Relaxed structures: Sc6AsS4

In Sc6AsS4, every Sc atom was replaced by Al, Y, In or Lu. Each began in the structure of Sc6AsS4, and the atoms and the lattice relaxed within its symmetry.

Sc6AsS4 (Cmcm), relaxed in r2SCAN:
{"group": "Cmcm", "cell": {"a": 3.682, "b": 12.034, "c": 18.441}, "sites": [["As", "4c", 0, 0.1715, 0.25], ["S", "8f", 0, 0.0862, 0.6258], ["S", "8f", 0, 0.3597, 0.5403], ["Sc", "4a", 0, 0, 0], ["Sc", "4c", 0, 0.1657, 0.75], ["Sc", "8f", 0, 0.2738, 0.0904], ["Sc", "8f", 0, 0.4494, 0.6649]]}

Al6AsS4 (Cmcm), unstable to distortion according to a learned potential, relaxed in r2SCAN:
{"group": "Cmcm", "cell": {"a": 3.346, "b": 11.325, "c": 22.216}, "sites": [["Al", "4a", 0, 0, 0], ["Al", "4c", 0, 0.0693, 0.25], ["Al", "8f", 0, 0.2536, 0.6861], ["Al", "8f", 0, 0.2807, 0.0758], ["As", "4c", 0, 0.3855, 0.25], ["S", "8f", 0, 0.0852, 0.5986], ["S", "8f", 0, 0.3592, 0.5289]]}

Y6AsS4 (Cmcm), relaxed in r2SCAN:
{"group": "Cmcm", "cell": {"a": 3.904, "b": 12.799, "c": 19.846}, "sites": [["As", "4c", 0, 0.1713, 0.25], ["S", "8f", 0, 0.0859, 0.6245], ["S", "8f", 0, 0.3593, 0.5383], ["Y", "4a", 0, 0, 0], ["Y", "4c", 0, 0.1648, 0.75], ["Y", "8f", 0, 0.2726, 0.0912], ["Y", "8f", 0, 0.4472, 0.6646]]}

In6AsS4 (Cmcm), relaxed in r2SCAN (doubtful: it relaxed to a cell whose proportions differ from the given one's by over 8%):
{"group": "Cmcm", "cell": {"a": 4.038, "b": 16.615, "c": 17.761}, "sites": [["As", "4c", 0, 0.2162, 0.25], ["In", "4a", 0, 0, 0], ["In", "4c", 0, 0.1875, 0.75], ["In", "8f", 0, 0.2213, 0.0809], ["In", "8f", 0, 0.4953, 0.6734], ["S", "8f", 0, 0.0862, 0.637], ["S", "8f", 0, 0.3992, 0.5675]]}

Y6AsS4 (Cmcm), held on the lattice of Sc6AsS4, relaxed in PBEsol:
{"group": "Cmcm", "cell": {"a": 3.646, "b": 11.884, "c": 18.227}, "sites": [["As", "4c", 0, 0.1728, 0.25], ["S", "8f", 0, 0.0843, 0.6252], ["S", "8f", 0, 0.3565, 0.5372], ["Y", "4a", 0, 0, 0], ["Y", "4c", 0, 0.164, 0.75], ["Y", "8f", 0, 0.2712, 0.0956], ["Y", "8f", 0, 0.4469, 0.6653]]}

Y6AsS4 (Cmcm), held on the lattice of Sc6AsS4, relaxed in r2SCAN:
{"group": "Cmcm", "cell": {"a": 3.681, "b": 12.035, "c": 18.439}, "sites": [["As", "4c", 0, 0.1731, 0.25], ["S", "8f", 0, 0.0846, 0.625], ["S", "8f", 0, 0.3569, 0.5372], ["Y", "4a", 0, 0, 0], ["Y", "4c", 0, 0.1637, 0.75], ["Y", "8f", 0, 0.2704, 0.096], ["Y", "8f", 0, 0.447, 0.6659]]}
